Monoclinic Ga3SeS2 from first principles

The starting structure is that of GaS (R-3m), with 1/3 of the S replaced by Se in one ordered arrangement.

Our DFT code relaxed the cell in r2SCAN+D3(BJ), with our DFT code's soft PAW datasets, plane waves to 500 eV, Gaussian smearing of 0.02 eV. That geometry also served for the hybrid HSE06+D3(BJ) (our DFT code). A copy was also relaxed with rVV10 (our DFT code).

Computing times, on virtual CPUs of a shared AMD EPYC server
Method | k-points | One run
r2SCAN+D3(BJ) (our DFT code) | 6×3×6 | 2 min on 1 CPU
r2SCAN+D3(BJ) (VASP) | 6×3×6 | not given
rVV10 (our DFT code) | 6×3×6 | 80 s on 1 CPU
r2SCAN (VASP) | 6×3×6 | not given
TM (VASP) | 6×3×6 | not given
HSE06+D3(BJ) (our DFT code) | 4×2×4 | 1.7 min on 2 CPUs
HISS (our DFT code) | 4×2×4 | 2.2 min on 2 CPUs
One run is the wall time to compute the 12-atom cell from scratch, at fixed geometry with those k-points, plus any analysis of its bands, orbitals and charges, which differs between methods. Semilocal runs correct the energies, forces and stresses of HSE06+D3(BJ) (our DFT code) and HISS (our DFT code) for a coarse k-mesh, and a single run's time leaves them out.

The formation energy's elemental references include the S8 molecule. The HSE06+D3(BJ) k-mesh is coarse, which can put its gap about 0.05 eV off.

data_Ga3SeS2
_symmetry_space_group_name_H-M 'Cm'
_symmetry_Int_Tables_number 8
_cell_length_a 18.908
_cell_length_b 3.649
_cell_length_c 8.909
_cell_angle_alpha 90
_cell_angle_beta 118
_cell_angle_gamma 90
loop_
_atom_site_label
_atom_site_fract_x
_atom_site_fract_y
_atom_site_fract_z
S1 0.1581 0 0.6049
S2 0.4907 0 0.2732
S3 0.8242 0 0.9384
S4 0.1741 0 0.0641
Ga1 0.6313 0 0.4201
Ga2 0.0353 0 0.9207
Ga3 0.9647 0 0.0886
Ga4 0.3673 0 0.5825
Ga5 0.2986 0 0.7541
Ga6 0.6984 0 0.2453
Se1 0.5135 0 0.724
Se2 0.8439 0 0.3841

Property | r2SCAN+D3(BJ) | HSE06+D3(BJ) | rVV10
Band gap (eV) | 1.79 | 2.25 | 0.73
Formation energy (eV/atom) | −0.774 | n/a | −0.676
Volume per atom (Å³) | 22.61 | n/a | 23.59
Bulk modulus (GPa) | n/a | n/a | 34
Harmonic-mean electron mass (m_e) | 0.205 | 0.201 | 0.131

In r2SCAN+D3(BJ) the gap is direct; the valence edge is mainly S p and Se p; the conduction edge is mainly Ga s and S s.

At 0 K, rVV10 finds no imaginary vibration at the zone centre.